Relaxed structures: FeCo3

Films of FeCo3 with (110) faces were cut to different thicknesses. Each has the bulk's composition, and bare surfaces. Indices refer to the conventional cell of the ordered crystal (Pmmm). On the cubic axes of the simpler crystal in which Fe and Co aren't told apart, (110) is of the type {111}. The in-plane lattice was held at the bulk's, and all atoms relaxed.

The (110) surface of FeCo3 (Pmmm), 4.0 Å film, spin-polarized, relaxed in PBEsol (VASP):
8
Lattice="4.2617 0 0 0 4.9343 0 0 0 15.0119" pbc="T T F"
Fe 2.84 0 6.46
Co 0.713 1.241 6.557
Co 2.852 2.467 6.568
Co 0.713 3.694 6.557
Co 1.384 2.467 8.444
Co 3.523 1.241 8.455
Co 3.523 3.694 8.455
Fe 1.397 0 8.552

The (110) surface of FeCo3 (Pmmm), 6.0 Å film, spin-polarized, relaxed in PBEsol (VASP):
12
Lattice="4.2617 0 0 0 4.9343 0 0 0 17.0239" pbc="T T F"
Fe 2.833 0 6.468
Co 0.686 1.243 6.534
Co 0.686 3.692 6.534
Co 2.823 2.467 6.566
Fe 1.404 0 8.512
Co 3.535 1.249 8.512
Co 1.404 2.467 8.512
Co 3.535 3.686 8.512
Co 2.121 1.243 10.489
Co 4.246 2.467 10.458
Co 2.121 3.692 10.489
Fe 4.236 0 10.555

The (110) surface of FeCo3 (Pmmm), 8.0 Å film, spin-polarized, relaxed in PBEsol (VASP):
16
Lattice="4.2617 0 0 0 4.9343 0 0 0 19.0358" pbc="T T F"
Fe 2.833 0 6.445
Co 0.683 1.244 6.544
Co 0.683 3.691 6.544
Co 2.813 2.467 6.564
Fe 1.411 0 8.508
Co 3.531 1.252 8.494
Co 1.394 2.467 8.526
Co 3.531 3.682 8.494
Fe 4.229 0 10.528
Co 2.109 1.252 10.542
Co 4.246 2.467 10.51
Co 2.109 3.682 10.542
Co 0.695 1.244 12.492
Co 2.827 2.467 12.471
Co 0.695 3.691 12.492
Fe 2.807 0 12.591
